Li4Zn4PN3 (P-43m)

Li4Zn4PN3 was built from LiZnP (F-43m) by replacing 75% of the P by N in an ordered pattern.

Method
Structure relaxed by PBEsol in the program VASP. Also run on that structure: the hybrid PBE0 (VASP). Relaxed separately: the machine-learned potential PET-OMAD-S.

Computing times, on virtual CPUs of a shared Intel Xeon server
Method | k-points | One run
PBEsol (VASP) | 5×5×5 | 34 s on 1 CPU
LAK (VASP) | 5×5×5 | 2.7 min on 1 CPU
PBE0 (VASP) | 3×3×3 | 2.9 min on 2 CPUs
PET-OMAD-S | n/a | under 1 s on 1 CPU
One run is the wall time to compute the 12-atom cell from scratch, at fixed geometry with those k-points, plus any analysis of its bands, orbitals and charges, which differs between methods.

The formation energy's elemental references include orthorhombic P. The thermal expansion is from quasi-harmonic theory to first order, for the perfect crystal. Against 85 measured crystals, PBEsol's mean coefficient was typically 8% off in insulators and 12% in metals, mostly too low, and one time in ten a quarter off or more. The phonons were computed in supercells, with k-meshes of their own. The learned potential's expansion is only a rough guide: typically 10% off PBEsol's, and at times a third or more.

Properties
Method | Band gap (eV) | Formation energy (eV/atom) | Volume per atom (Å³) | Mean linear thermal expansion coefficient at 300 K (10⁻⁶/K)
PBEsol | 0.00 | −0.309 | 10.96 | 18.3
PBE0 | 1.66 | n/a | n/a | n/a
PET-OMAD-S | n/a | −0.312 | 10.92 | 18.6

It has no band gap in PBEsol.

Stability
At 0 K, PBEsol finds no imaginary vibration at the zone centre. Its PBEsol energy of mixing from LiZnP and LiZnN in the F-43m structure is +100 meV/atom.

Structure
The crystal is cubic (P-43m). Its primitive cell in POSCAR format:
Li4Zn4PN3
1.0
0 -5.0848 0
-5.0848 0 0
0 0 -5.0848
Li N P Zn
4 3 1 4
Direct
0.7627 0.7627 0.7373
0.7627 0.2373 0.2627
0.2373 0.7627 0.2627
0.2373 0.2373 0.7373
0 0 0
0 0.5 0.5
0.5 0 0.5
0.5 0.5 0
0.2395 0.2395 0.2605
0.2395 0.7605 0.7395
0.7605 0.2395 0.7395
0.7605 0.7605 0.2605